Tetragonal Co4AgCu3 from first principles

The starting structure is that of Cu (Fm-3m), with 1/2 of the Cu replaced by Co and 1/8 of the Cu replaced by Ag in one ordered arrangement.

How was it computed?
Structure relaxed by PBE in the program Quantum ESPRESSO. Also run on that structure: r2SCAN+rVV10 (VASP). Relaxed separately: the machine-learned potential SevenNet-l3i5.

Computing times, on virtual CPUs of a shared server
Method | k-points | One run
PBE (Quantum ESPRESSO) | 10×10×10 | 4.4 min on 16 CPUs
r2SCAN+rVV10 (VASP) | 10×10×10 | not given
SevenNet-l3i5 | n/a | under 1 s on 1 CPU
One run is the wall time to compute the 8-atom cell from scratch, at fixed geometry with those k-points, plus any analysis of its bands, orbitals and charges, which differs between methods.

The density of states is a broadened average over interpolated bands, and can be 20% or more from the value at the Fermi level itself. The spins were started parallel, and another order may lie lower. The k-mesh alone can make changes of about 3% in the density of states, so its trend here is hardly resolved.

Where are the atoms?
The crystal is tetragonal (I4/mmm). Its primitive cell in fractional coordinates:
a, b, c = 3.552, 3.552, 8.135 Å; α, β, γ = 102.61°, 77.39°, 90°
Co 0.8692 0.6308 0.2616
Co 0.3692 0.1308 0.2616
Co 0.1308 0.3692 0.7384
Co 0.6308 0.8692 0.7384
Cu 0.25 0.75 0.5
Cu 0.75 0.25 0.5
Cu 0.5 0.5 0
Ag 0 0 0

What is known of its stability?
At 0 K, SevenNet-l3i5 finds no imaginary vibration in a supercell of 32 atoms. In PBE it is unstable against its elements.

What does the calculation predict?
Property | PBE | SevenNet-l3i5 | r2SCAN+rVV10
Formation energy (eV/atom) | 0.276 | 0.241 | n/a
Spin moment per atom (μB) | 0.89 | n/a | 0.93
Volume per atom (Å³) | 12.20 | 12.30 | n/a
Bulk modulus (GPa) | n/a | 179 | n/a
Density of states at E_F (states/eV per atom) | 1.00 | n/a | 0.47

It has no band gap in PBE, and the states at the Fermi level are mainly Co d. The force field EAM disagrees on the bulk modulus, giving 130 GPa.